Relaxed structures: Zn2SeTe

Films of Zn2SeTe with (100) faces were cut to different thicknesses. Each has the bulk's composition, and bare surfaces. Indices refer to the conventional cell of the ordered crystal (Pmn21). The in-plane lattice was held at the bulk's, and all atoms relaxed.

The (100) surface of Zn2SeTe (Pmn21), 4.1 Å film, relaxed in PBEsol (VASP):
8
Lattice="7.1579 0 0 0 6.7822 0 0 0 15.0665" pbc="T T F"
Te 0.654 0.978 6.17
Se 2.942 4.363 6.436
Zn 0.953 3.301 7.229
Zn 2.723 6.618 7.187
Zn 6.205 6.692 7.838
Zn 4.435 3.227 7.88
Se 4.216 0.972 8.631
Te 6.504 4.369 8.896

The (100) surface of Zn2SeTe (Pmn21), 6.2 Å film, relaxed in PBEsol (VASP):
12
Lattice="7.1579 0 0 0 6.7822 0 0 0 17.1331" pbc="T T F"
Te 0.504 0.881 6.252
Se 3.15 4.292 6.443
Zn 1.064 3.279 6.912
Zn 2.686 6.558 7.009
Zn 6.59 0.235 8.567
Se 4.166 0.938 8.567
Zn 4.017 3.452 8.567
Te 6.529 4.352 8.567
Zn 2.686 6.558 10.124
Zn 1.064 3.279 10.221
Se 3.15 4.292 10.69
Te 0.504 0.881 10.881

The (100) surface of Zn2SeTe (Pmn21), 8.3 Å film, relaxed in PBEsol (VASP):
16
Lattice="7.1579 0 0 0 6.7822 0 0 0 19.1996" pbc="T T F"
Te 0.521 0.865 6.165
Se 3.088 4.281 6.485
Zn 1.03 3.224 6.985
Zn 2.63 6.533 7.102
Zn 6.507 0.181 8.388
Zn 4.035 3.41 8.532
Se 4.146 0.916 8.588
Te 6.52 4.328 8.62
Te 0.638 0.937 10.58
Se 3.012 4.307 10.611
Zn 3.123 0.019 10.668
Zn 0.651 3.572 10.812
Zn 4.528 3.142 12.098
Zn 6.128 6.615 12.215
Se 4.07 0.89 12.715
Te 6.637 4.256 13.035
